Relaxed structures: Ta2V2GeSi

In Ta2V2GeSi, one Ta atom in 8 (next to 4 Ge and 1 Si) was replaced by Zr or Nb. All runs used one cell of 24 atoms, in which the atoms and the lattice relaxed.

Zr substituting for Ta (next to 4 Ge and 1 Si) in Ta2V2GeSi (P4mm), 1 in 8, relaxed in r2SCAN:
{"group": "I4mm", "cell": {"a": 7.144, "c": 14.118}, "sites": [["Ge", "8c", 0.2471, 0.2471, 0.443], ["Si", "2a", 0, 0, 0.1991], ["Si", "2a", 0, 0, 0.698], ["Si", "4b", 0, 0.5, 0.1998], ["Ta", "2a", 0, 0, 0.3861], ["Ta", "4b", 0, 0.5, 0.3872], ["Ta", "8c", 0.2489, 0.2489, 0.25], ["V", "8d", 0, 0.2498, 0.5741], ["V", "8d", 0, 0.2513, 0.0743], ["Zr", "2a", 0, 0, 0.8876]]}

Zr substituting for Ta (next to 4 Ge and 1 Si) in Ta2V2GeSi (P4mm), 1 in 8, relaxed in PBEsol:
{"group": "I4mm", "cell": {"a": 7.106, "c": 14.042}, "sites": [["Ge", "8c", 0.2475, 0.2475, 0.9429], ["Si", "2a", 0, 0, 0.1981], ["Si", "2a", 0, 0, 0.699], ["Si", "4b", 0, 0.5, 0.1999], ["Ta", "2a", 0, 0, 0.8866], ["Ta", "4b", 0, 0.5, 0.3877], ["Ta", "8c", 0.249, 0.249, 0.75], ["V", "8d", 0, 0.2498, 0.074], ["V", "8d", 0, 0.2512, 0.5741], ["Zr", "2a", 0, 0, 0.3879]]}

Nb substituting for Ta (next to 4 Ge and 1 Si) in Ta2V2GeSi (P4mm), 1 in 8, relaxed in r2SCAN:
{"group": "I4mm", "cell": {"a": 7.117, "c": 14.068}, "sites": [["Ge", "8c", 0.25, 0.25, 0.4425], ["Nb", "2a", 0, 0, 0.8875], ["Si", "2a", 0, 0, 0.1992], ["Si", "2a", 0, 0, 0.6997], ["Si", "4b", 0, 0.5, 0.1997], ["Ta", "2a", 0, 0, 0.387], ["Ta", "4b", 0, 0.5, 0.3871], ["Ta", "8c", 0.2494, 0.2494, 0.2502], ["V", "8d", 0, 0.2499, 0.574], ["V", "8d", 0, 0.2505, 0.0742]]}

Nb substituting for Ta (next to 4 Ge and 1 Si) in Ta2V2GeSi (P4mm), 1 in 8, relaxed in PBEsol:
{"group": "I4mm", "cell": {"a": 7.081, "c": 13.996}, "sites": [["Ge", "8c", 0.2499, 0.2499, 0.9425], ["Nb", "2a", 0, 0, 0.8879], ["Si", "2a", 0, 0, 0.1992], ["Si", "2a", 0, 0, 0.6999], ["Si", "4b", 0, 0.5, 0.1997], ["Ta", "2a", 0, 0, 0.3874], ["Ta", "4b", 0, 0.5, 0.3875], ["Ta", "8c", 0.2493, 0.2493, 0.2501], ["V", "8d", 0, 0.2498, 0.5738], ["V", "8d", 0, 0.2505, 0.0741]]}
